Relaxed structures: Ni2AgCuAl6

One point defect at a time was put into Ni2AgCuAl6: Al vacancy (next to 1 Ag, 6 Al and 4 Ni); Ni vacancy (site 1 of 2); Al-on-Ni antisite (site 1 of 2). The perfect cell has 40 atoms. Its lattice was held, and the atoms relaxed.

Ni2AgCuAl6 (P3m1), relaxed in SOGGA (VASP):
{"group": "P3m1", "cell": {"a": 4.111, "c": 9.963}, "sites": [["Ag", "1c", "2/3", "1/3", 0.0795], ["Al", "1a", 0, 0, 0.5031], ["Al", "1a", 0, 0, 0.9742], ["Al", "1b", "1/3", "2/3", 0.1937], ["Al", "1b", "1/3", "2/3", 0.6696], ["Al", "1c", "2/3", "1/3", 0.3399], ["Al", "1c", "2/3", "1/3", 0.811], ["Cu", "1b", "1/3", "2/3", 0.9215], ["Ni", "1b", "1/3", "2/3", 0.432], ["Ni", "1c", "2/3", "1/3", 0.5755]]}

A neutral Al vacancy (next to 1 Ag, 6 Al and 4 Ni) in Ni2AgCuAl6 (P3m1), 40-atom cell, relaxed in r2SCAN (our DFT code):
{"group": "P3m1", "cell": {"a": 8.247, "c": 10.001}, "sites": [["Ag", "1a", 0, 0, 0.9251], ["Ag", "3d", 0.502, 0.0041, 0.9178], ["Al", "1a", 0, 0, 0.1924], ["Al", "1b", "1/3", "2/3", 0.3333], ["Al", "1b", "1/3", "2/3", 0.8057], ["Al", "1c", "2/3", "1/3", 0.0272], ["Al", "1c", "2/3", "1/3", 0.4881], ["Al", "3d", 0.001, 0.5005, 0.1886], ["Al", "3d", 0.1629, 0.3258, 0.5089], ["Al", "3d", 0.167, 0.334, 0.0235], ["Al", "3d", 0.3096, 0.1548, 0.7973], ["Al", "3d", 0.3281, 0.164, 0.332], ["Al", "3d", 0.5027, 0.0054, 0.6592], ["Cu", "1b", "1/3", "2/3", 0.0791], ["Cu", "3d", 0.3332, 0.1666, 0.082], ["Ni", "1a", 0, 0, 0.429], ["Ni", "1b", "1/3", "2/3", 0.5695], ["Ni", "3d", 0.0022, 0.5011, 0.4233], ["Ni", "3d", 0.3469, 0.1735, 0.5645]]}

A neutral Al vacancy (next to 1 Ag, 6 Al and 4 Ni) in Ni2AgCuAl6 (P3m1), 40-atom cell, relaxed in PBEsol (our DFT code):
{"group": "P3m1", "cell": {"a": 8.235, "c": 9.983}, "sites": [["Ag", "1a", 0, 0, 0.9274], ["Ag", "3d", 0.5021, 0.0042, 0.9183], ["Al", "1a", 0, 0, 0.193], ["Al", "1b", "1/3", "2/3", 0.3328], ["Al", "1b", "1/3", "2/3", 0.8058], ["Al", "1c", "2/3", "1/3", 0.0252], ["Al", "1c", "2/3", "1/3", 0.4864], ["Al", "3d", 0.0006, 0.5003, 0.1888], ["Al", "3d", 0.1627, 0.3253, 0.5105], ["Al", "3d", 0.1673, 0.3346, 0.0231], ["Al", "3d", 0.3062, 0.1531, 0.7965], ["Al", "3d", 0.3278, 0.1639, 0.3311], ["Al", "3d", 0.5033, 0.0065, 0.6603], ["Cu", "1b", "1/3", "2/3", 0.0786], ["Cu", "3d", 0.3333, 0.1666, 0.0809], ["Ni", "1a", 0, 0, 0.43], ["Ni", "1b", "1/3", "2/3", 0.5691], ["Ni", "3d", 0.0024, 0.5012, 0.424], ["Ni", "3d", 0.3469, 0.1734, 0.5638]]}

A neutral Al vacancy (next to 1 Ag, 6 Al and 4 Ni) in Ni2AgCuAl6 (P3m1), 40-atom cell, relaxed in SOGGA (VASP):
{"group": "P3m1", "cell": {"a": 8.222, "c": 9.963}, "sites": [["Ag", "1a", 0, 0, 0.9286], ["Ag", "3d", 0.5023, 0.0045, 0.9191], ["Al", "1a", 0, 0, 0.193], ["Al", "1b", "1/3", "2/3", 0.3324], ["Al", "1b", "1/3", "2/3", 0.8061], ["Al", "1c", "2/3", "1/3", 0.0255], ["Al", "1c", "2/3", "1/3", 0.4856], ["Al", "3d", 0.0006, 0.5003, 0.1887], ["Al", "3d", 0.1629, 0.3257, 0.5109], ["Al", "3d", 0.1673, 0.3347, 0.0224], ["Al", "3d", 0.3057, 0.1529, 0.797], ["Al", "3d", 0.3277, 0.1639, 0.3307], ["Al", "3d", 0.5035, 0.007, 0.661], ["Cu", "1b", "1/3", "2/3", 0.0771], ["Cu", "3d", 0.3331, 0.1666, 0.0793], ["Ni", "1a", 0, 0, 0.431], ["Ni", "1b", "1/3", "2/3", 0.5689], ["Ni", "3d", 0.0026, 0.5013, 0.4245], ["Ni", "3d", 0.3467, 0.1734, 0.5637]]}

A neutral Ni vacancy (site 1 of 2) in Ni2AgCuAl6 (P3m1), 40-atom cell, relaxed in r2SCAN (our DFT code):
{"group": "P3m1", "cell": {"a": 8.247, "c": 10.001}, "sites": [["Ag", "1a", 0, 0, 0.918], ["Ag", "3d", 0.5016, 0.0033, 0.9184], ["Al", "1a", 0, 0, 0.1972], ["Al", "1a", 0, 0, 0.6387], ["Al", "1b", "1/3", "2/3", 0.3328], ["Al", "1b", "1/3", "2/3", 0.8068], ["Al", "1c", "2/3", "1/3", 0.0358], ["Al", "1c", "2/3", "1/3", 0.5028], ["Al", "3d", 0.0044, 0.5022, 0.1876], ["Al", "3d", 0.166, 0.3319, 0.5007], ["Al", "3d", 0.1664, 0.3328, 0.0237], ["Al", "3d", 0.3279, 0.1639, 0.8036], ["Al", "3d", 0.3448, 0.1724, 0.3307], ["Al", "3d", 0.5006, 0.0013, 0.6596], ["Cu", "1b", "1/3", "2/3", 0.0802], ["Cu", "3d", 0.3311, 0.1655, 0.0826], ["Ni", "1b", "1/3", "2/3", 0.5702], ["Ni", "3d", 0.0015, 0.5008, 0.4236], ["Ni", "3d", 0.3353, 0.1677, 0.5672]]}

A neutral Ni vacancy (site 1 of 2) in Ni2AgCuAl6 (P3m1), 40-atom cell, relaxed in PBEsol (our DFT code):
{"group": "P3m1", "cell": {"a": 8.235, "c": 9.983}, "sites": [["Ag", "1b", "1/3", "2/3", 0.9194], ["Ag", "3d", 0.3301, 0.165, 0.9192], ["Al", "1a", 0, 0, 0.0344], ["Al", "1a", 0, 0, 0.503], ["Al", "1b", "1/3", "2/3", 0.2004], ["Al", "1b", "1/3", "2/3", 0.6393], ["Al", "1c", "2/3", "1/3", 0.3323], ["Al", "1c", "2/3", "1/3", 0.807], ["Al", "3d", 0.0006, 0.5003, 0.0232], ["Al", "3d", 0.0024, 0.5012, 0.4993], ["Al", "3d", 0.1609, 0.3219, 0.3304], ["Al", "3d", 0.1695, 0.339, 0.804], ["Al", "3d", 0.3328, 0.1664, 0.6603], ["Al", "3d", 0.3378, 0.1689, 0.1878], ["Cu", "1c", "2/3", "1/3", 0.0792], ["Cu", "3d", 0.1678, 0.3356, 0.0817], ["Ni", "1c", "2/3", "1/3", 0.5696], ["Ni", "3d", 0.1655, 0.331, 0.5671], ["Ni", "3d", 0.3348, 0.1674, 0.424]]}

A neutral Ni vacancy (site 1 of 2) in Ni2AgCuAl6 (P3m1), 40-atom cell, relaxed in SOGGA (VASP):
{"group": "P3m1", "cell": {"a": 8.222, "c": 9.963}, "sites": [["Ag", "1a", 0, 0, 0.9206], ["Ag", "3d", 0.5019, 0.0038, 0.9202], ["Al", "1a", 0, 0, 0.2008], ["Al", "1a", 0, 0, 0.6402], ["Al", "1b", "1/3", "2/3", 0.332], ["Al", "1b", "1/3", "2/3", 0.8075], ["Al", "1c", "2/3", "1/3", 0.0356], ["Al", "1c", "2/3", "1/3", 0.5032], ["Al", "3d", 0.0049, 0.5025, 0.1878], ["Al", "3d", 0.1651, 0.3303, 0.4985], ["Al", "3d", 0.1664, 0.3328, 0.0226], ["Al", "3d", 0.3275, 0.1638, 0.8045], ["Al", "3d", 0.3452, 0.1726, 0.33], ["Al", "3d", 0.5001, 0.0001, 0.6609], ["Cu", "1b", "1/3", "2/3", 0.0778], ["Cu", "3d", 0.3308, 0.1654, 0.0803], ["Ni", "1b", "1/3", "2/3", 0.5693], ["Ni", "3d", 0.0013, 0.5007, 0.4245], ["Ni", "3d", 0.336, 0.168, 0.5671]]}

A neutral Al-on-Ni antisite (site 1 of 2) in Ni2AgCuAl6 (P3m1), 40-atom cell, relaxed in r2SCAN (our DFT code):
{"group": "P3m1", "cell": {"a": 8.247, "c": 10.001}, "sites": [["Ag", "1b", "1/3", "2/3", 0.9201], ["Ag", "3d", 0.3272, 0.1636, 0.9171], ["Al", "1a", 0, 0, 0.0403], ["Al", "1a", 0, 0, 0.5041], ["Al", "1b", "1/3", "2/3", 0.1784], ["Al", "1b", "1/3", "2/3", 0.4257], ["Al", "1b", "1/3", "2/3", 0.6714], ["Al", "1c", "2/3", "1/3", 0.3334], ["Al", "1c", "2/3", "1/3", 0.8096], ["Al", "3d", 0.1537, 0.3074, 0.3258], ["Al", "3d", 0.1661, 0.3323, 0.8043], ["Al", "3d", 0.3301, 0.1651, 0.6598], ["Al", "3d", 0.343, 0.1715, 0.1859], ["Al", "3d", 0.5012, 0.0024, 0.0196], ["Al", "3d", 0.5075, 0.015, 0.5086], ["Cu", "1c", "2/3", "1/3", 0.0805], ["Cu", "3d", 0.1674, 0.3348, 0.0799], ["Ni", "1c", "2/3", "1/3", 0.5745], ["Ni", "3d", 0.1724, 0.3448, 0.5635], ["Ni", "3d", 0.3338, 0.1669, 0.4229]]}

A neutral Al-on-Ni antisite (site 1 of 2) in Ni2AgCuAl6 (P3m1), 40-atom cell, relaxed in PBEsol (our DFT code):
{"group": "P3m1", "cell": {"a": 8.235, "c": 9.983}, "sites": [["Ag", "1a", 0, 0, 0.9206], ["Ag", "3d", 0.5036, 0.0072, 0.9182], ["Al", "1a", 0, 0, 0.1785], ["Al", "1a", 0, 0, 0.4255], ["Al", "1a", 0, 0, 0.6718], ["Al", "1b", "1/3", "2/3", 0.3334], ["Al", "1b", "1/3", "2/3", 0.8102], ["Al", "1c", "2/3", "1/3", 0.0431], ["Al", "1c", "2/3", "1/3", 0.5051], ["Al", "3d", 0.0112, 0.5056, 0.1862], ["Al", "3d", 0.1679, 0.3357, 0.0181], ["Al", "3d", 0.1741, 0.3482, 0.5086], ["Al", "3d", 0.3346, 0.1673, 0.8042], ["Al", "3d", 0.3604, 0.1802, 0.3249], ["Al", "3d", 0.5015, 0.0029, 0.6607], ["Cu", "1b", "1/3", "2/3", 0.0793], ["Cu", "3d", 0.3315, 0.1658, 0.0787], ["Ni", "1b", "1/3", "2/3", 0.5746], ["Ni", "3d", 0.0005, 0.5002, 0.4236], ["Ni", "3d", 0.3219, 0.1609, 0.5628]]}

A neutral Al-on-Ni antisite (site 1 of 2) in Ni2AgCuAl6 (P3m1), 40-atom cell, relaxed in SOGGA (VASP):
{"group": "P3m1", "cell": {"a": 8.222, "c": 9.963}, "sites": [["Ag", "1a", 0, 0, 0.921], ["Ag", "3d", 0.5042, 0.0084, 0.9194], ["Al", "1a", 0, 0, 0.1783], ["Al", "1a", 0, 0, 0.4255], ["Al", "1a", 0, 0, 0.6719], ["Al", "1b", "1/3", "2/3", 0.3334], ["Al", "1b", "1/3", "2/3", 0.8108], ["Al", "1c", "2/3", "1/3", 0.0471], ["Al", "1c", "2/3", "1/3", 0.5056], ["Al", "3d", 0.0123, 0.5061, 0.1863], ["Al", "3d", 0.1679, 0.3358, 0.0166], ["Al", "3d", 0.174, 0.3479, 0.5087], ["Al", "3d", 0.3346, 0.1673, 0.8045], ["Al", "3d", 0.3605, 0.1802, 0.3242], ["Al", "3d", 0.5013, 0.0027, 0.6615], ["Cu", "1b", "1/3", "2/3", 0.0776], ["Cu", "3d", 0.331, 0.1655, 0.077], ["Ni", "1b", "1/3", "2/3", 0.5746], ["Ni", "3d", 0.0006, 0.5003, 0.4241], ["Ni", "3d", 0.3225, 0.1613, 0.5625]]}
